InGaSSe (C2/m)

The starting structure is that of InSe (C2/m), with 1/2 of the In replaced by Ga and 1/2 of the Se replaced by S in one ordered arrangement.

How was it computed?
The geometry is from r2SCAN+rVV10 (our DFT code, 500 eV cutoff) under symmetry constraints. Single-point runs followed with G0W0@r2SCAN (VASP).

Computing times, on virtual CPUs of a shared AMD EPYC server
Method | k-points | One run
r2SCAN+rVV10 (our DFT code) | 10×10×4 | 75 s on 2 CPUs
r2SCAN+rVV10 (VASP) | 10×10×4 | not given
r2SCAN (our DFT code) | 10×10×4 | 84 s on 1 CPU
SCAN+rVV10 (VASP) | 10×10×4 | not given
HSE06 (our DFT code) | 6×6×2 | 71 s on 2 CPUs
DD-r2SCANH (our DFT code) | 6×6×2 | 93 s on 2 CPUs
G0W0@r2SCAN (VASP) | 4×4×2 | not given
evGW0@PBEsol (VASP) | 4×4×2 | not given
One run is the wall time to compute the 8-atom cell from scratch, at fixed geometry with those k-points, plus any analysis of its bands, orbitals and charges, which differs between methods. One run of DD-r2SCANH (our DFT code) leaves out the run for its permittivity.

The G0W0@r2SCAN gap is rough, as its basis and k-mesh aren't fully converged. The formation energy's elemental references include the S8 molecule.

Where are the atoms?
The crystal is monoclinic (C2/m). Its primitive cell in JSON:
{"lattice_angstrom": [[5.3604, -1.9259, -0.034], [5.3604, 1.9259, -0.034], [-3.227, 0.0, 9.4663]], "species": ["S", "S", "Ga", "Ga", "Se", "Se", "In", "In"], "fractional": [[0.3389, 0.3389, 0.1365], [0.6611, 0.6611, 0.8635], [0.8865, 0.8865, 0.0185], [0.1135, 0.1135, 0.9815], [0.6709, 0.6709, 0.3165], [0.3291, 0.3291, 0.6835], [0.1063, 0.1063, 0.4571], [0.8937, 0.8937, 0.5429]]}

What is known of its stability?
At 0 K, r2SCAN+rVV10 finds no imaginary vibration at the zone centre.

What does the calculation predict?
Property | r2SCAN+rVV10 | G0W0@r2SCAN
Band gap (eV) | 1.37 | 2.11
Formation energy (eV/atom) | −0.638 | n/a
Volume per atom (Å³) | 24.38 | n/a

In r2SCAN+rVV10 the gap is indirect; the valence edge is mainly Se p and S p. The self-consistent evGW0@PBEsol in the program VASP gives a band gap of 1.96 eV. rVV10 in our DFT code disagrees on the band gap, giving 0.78 eV. Local-orbital LDA in the program SIESTA disagrees on the volume per atom, giving 22.49 Å³.